Relaxed structures: Mg2Sc2Pd

One point defect at a time was put into Mg2Sc2Pd: Pd-on-Sc antisite; Mg-on-Pd antisite; Sc-on-Pd antisite. The perfect cell has 25 atoms. Its lattice was held, and the atoms relaxed.

A neutral Pd-on-Sc antisite in Mg2Sc2Pd (I4/mmm), 25-atom cell, relaxed in r2SCAN (VASP):
{"group": "I4", "cell": {"a": 7.382, "c": 19.413}, "sites": [["Mg", "2a", 0, 0, 0.0032], ["Mg", "2a", 0, 0, 0.6173], ["Mg", "8c", 0.0941, 0.2901, 0.4988], ["Mg", "8c", 0.0968, 0.3036, 0.1022], ["Pd", "2a", 0, 0, 0.185], ["Pd", "2a", 0, 0, 0.7873], ["Pd", "8c", 0.1151, 0.3416, 0.3069], ["Sc", "2a", 0, 0, 0.3387], ["Sc", "8c", 0.1088, 0.294, 0.8881], ["Sc", "8c", 0.1419, 0.3127, 0.7211]]}

A neutral Pd-on-Sc antisite in Mg2Sc2Pd (I4/mmm), 25-atom cell, relaxed in PBEsol (VASP):
{"group": "I4", "cell": {"a": 7.298, "c": 19.45}, "sites": [["Mg", "2a", 0, 0, 0.0182], ["Mg", "2a", 0, 0, 0.4009], ["Mg", "8c", 0.0943, 0.2919, 0.8976], ["Mg", "8c", 0.0974, 0.3033, 0.5037], ["Pd", "2a", 0, 0, 0.1889], ["Pd", "2a", 0, 0, 0.5884], ["Pd", "8c", 0.1161, 0.3433, 0.7065], ["Sc", "2a", 0, 0, 0.7362], ["Sc", "8c", 0.1108, 0.2944, 0.2873], ["Sc", "8c", 0.1425, 0.3129, 0.1218]]}

A neutral Mg-on-Pd antisite in Mg2Sc2Pd (I4/mmm), 25-atom cell, relaxed in r2SCAN (VASP):
{"group": "I4/m", "cell": {"a": 7.382, "c": 19.413}, "sites": [["Mg", "2a", 0, 0, 0], ["Mg", "4e", 0, 0, 0.1938], ["Mg", "16i", 0.0992, 0.2965, 0.2997], ["Pd", "8h", 0.1258, 0.31, 0.5], ["Sc", "4e", 0, 0, 0.4196], ["Sc", "16i", 0.1069, 0.3128, 0.0858]]}

A neutral Mg-on-Pd antisite in Mg2Sc2Pd (I4/mmm), 25-atom cell, relaxed in PBEsol (VASP):
{"group": "I4/m", "cell": {"a": 7.298, "c": 19.45}, "sites": [["Mg", "2a", 0, 0, 0], ["Mg", "4e", 0, 0, 0.1923], ["Mg", "16i", 0.0993, 0.2967, 0.3011], ["Pd", "8h", 0.1236, 0.3101, 0.5], ["Sc", "4e", 0, 0, 0.4203], ["Sc", "16i", 0.1075, 0.3133, 0.0852]]}

A neutral Sc-on-Pd antisite in Mg2Sc2Pd (I4/mmm), 25-atom cell, relaxed in r2SCAN (VASP):
{"group": "I4/m", "cell": {"a": 7.382, "c": 19.413}, "sites": [["Mg", "4e", 0, 0, 0.1904], ["Mg", "16i", 0.0981, 0.294, 0.2984], ["Pd", "8h", 0.1304, 0.3069, 0.5], ["Sc", "2a", 0, 0, 0], ["Sc", "4e", 0, 0, 0.4194], ["Sc", "16i", 0.1077, 0.3172, 0.0877]]}

A neutral Sc-on-Pd antisite in Mg2Sc2Pd (I4/mmm), 25-atom cell, relaxed in PBEsol (VASP):
{"group": "I4/m", "cell": {"a": 7.298, "c": 19.45}, "sites": [["Mg", "4e", 0, 0, 0.1896], ["Mg", "16i", 0.0985, 0.2946, 0.3001], ["Pd", "8h", 0.1244, 0.3028, 0.5], ["Sc", "2a", 0, 0, 0], ["Sc", "4e", 0, 0, 0.4194], ["Sc", "16i", 0.1061, 0.3164, 0.0866]]}
